Crystal record: Sr3NiV2O9 (P-3m1)

The starting structure is that of Ba3CoNb2O9 (C2/m), with Nb replaced by V, Ba replaced by Sr, and Co replaced by Ni.

VASP relaxed the atoms and the lattice in PBE+U, with PBE PAW potentials (O, V_pv, Ni_pv, Sr_sv), a 520 eV cutoff, Gaussian smearing of 0.05 eV, U = 3.25 eV on V d, U = 6.2 eV on Ni d and 5×5×4 k-points along the computed cell's own vectors. r2SCAN was run once at that geometry, with no U, from the same starting spins. The spins are collinear and spin–orbit coupling is left out, so no moment has an orbital part. An atom's moment is the part within a sphere round it, so the atoms' moments needn't add up to the cell's. In a test, such moments on V to Ni lay typically 0.2 to 0.4 μB from measured ordered moments.

Computing times, on virtual CPUs of a shared Intel Xeon server
Method | k-points | Work | Runs | Total CPU time
PBE+U (VASP) | 5×5×4 | 1 cell of 15 atoms, relaxed | 4 | 28 min
r2SCAN (VASP) | 5×5×4 | 1 cell of 15 atoms, fixed geometry | 1 | 29 min
A total includes any relaxation, mostly from another method's geometry, and further runs for band edges, spin states, other properties or references, whose cells and meshes can differ.

The PBE+U formation energy is against the pure elements, each relaxed by the same method but with no U on V or Ni. It includes the fitted corrections of Wang et al. (2021) that the Materials Project uses: −0.687 eV for each O, −1.700 eV for each V and −2.541 eV for each Ni. In a test on known compounds, such values lay typically 0.05 eV per atom from measured enthalpies, and over 0.18 in one case of ten. It doesn't show whether the crystal is stable against other compounds.

The crystal is trigonal, P-3m1 (No. 164), with a = 5.524 Å, c = 6.793 Å. These and the sites are of the conventional cell, and the computed one has 15 atoms.

Element | Site | Position | Spin moment in PBE+U (μB) | Spin moment in r2SCAN (μB)
O | 3e | 0, 1/2, 0 | 0.00 | 0.01
O | 6i | 0.1728, 0.3455, 0.3229 | 0.01 | 0.04
V | 2d | 1/3, 2/3, 0.1792 | 0.07 | 0.06
Ni | 1b | 0, 0, 1/2 | 1.78 | 1.66
Sr | 1a | 0, 0, 0 | 0.00 | 0.00
Sr | 2d | 2/3, 1/3, 0.3243 | 0.00 | 0.00

Net spin moment of the 15-atom cell: PBE+U gives 2.00 μB, r2SCAN gives 2.00 μB
Formation energy: PBE+U gives −2.699 eV/atom
Volume: PBE+U gives 11.97 Å³ per atom

In PBE+U the state given has parallel spins, and a gap at the computed k-points. Its spins started with sizes of 3 μB on V and 3 μB on Ni. The crystal was relaxed from a start with parallel spins. No other order was tried, so the true one is left open. The relaxation kept the symmetry of the atoms and their starting spins. Any distortions of under 0.02 Å were then averaged out. The crystal started in the space group C2/m and ended in P-3m1.